Relaxed structures: Fe7Pt8Ni

Biaxial strain was applied to Fe7Pt8Ni in the (001) plane. Positive strain is tensile. Indices refer to the conventional cell of the ordered crystal (Cmmm). On the tetragonal axes of the simpler crystal in which Fe and Ni aren't told apart, (001) is of the type {100}. The atoms and the rest of the lattice relaxed, so that the only stress is the imposed one.

Fe7Pt8Ni (Cmmm), -1% biaxial strain in the (001) plane, spin-polarized, relaxed in PBEsol (VASP):
{"group": "Cmmm", "cell": {"a": 10.638, "b": 14.647, "c": 2.701}, "sites": [["Fe", "2a", 0, 0, 0], ["Fe", "4e", 0.25, 0.25, 0], ["Fe", "4g", 0.2494, 0, 0], ["Fe", "4i", 0, 0.2497, 0], ["Ni", "2b", 0, 0.5, 0], ["Pt", "8q", 0.1244, 0.3755, 0.5], ["Pt", "8q", 0.1248, 0.1249, 0.5]]}

Fe7Pt8Ni (Cmmm), -2% biaxial strain in the (001) plane, spin-polarized, relaxed in PBEsol (VASP):
{"group": "Cmmm", "cell": {"a": 10.531, "b": 14.499, "c": 2.723}, "sites": [["Fe", "2a", 0, 0, 0], ["Fe", "4e", 0.25, 0.25, 0], ["Fe", "4g", 0.2493, 0, 0], ["Fe", "4i", 0, 0.2498, 0], ["Ni", "2b", 0, 0.5, 0], ["Pt", "8q", 0.1244, 0.3755, 0.5], ["Pt", "8q", 0.1249, 0.125, 0.5]]}

Fe7Pt8Ni (Cmmm), -3% biaxial strain in the (001) plane, spin-polarized, relaxed in PBEsol (VASP):
{"group": "Cmmm", "cell": {"a": 10.423, "b": 14.351, "c": 2.749}, "sites": [["Fe", "2a", 0, 0, 0], ["Fe", "4e", 0.25, 0.25, 0], ["Fe", "4g", 0.2493, 0, 0], ["Fe", "4i", 0, 0.2499, 0], ["Ni", "2b", 0, 0.5, 0], ["Pt", "8q", 0.1245, 0.3756, 0.5], ["Pt", "8q", 0.1249, 0.125, 0.5]]}

Fe7Pt8Ni (Cmmm), -3% biaxial strain in the (001) plane, other dimensions held, spin-polarized, relaxed in PBEsol (VASP):
{"group": "Cmmm", "cell": {"a": 10.423, "b": 14.351, "c": 2.683}, "sites": [["Fe", "2a", 0, 0, 0], ["Fe", "4e", 0.25, 0.25, 0], ["Fe", "4g", 0.2494, 0, 0], ["Fe", "4i", 0, 0.2499, 0], ["Ni", "2b", 0, 0.5, 0], ["Pt", "8q", 0.1245, 0.3754, 0.5], ["Pt", "8q", 0.1249, 0.1249, 0.5]]}
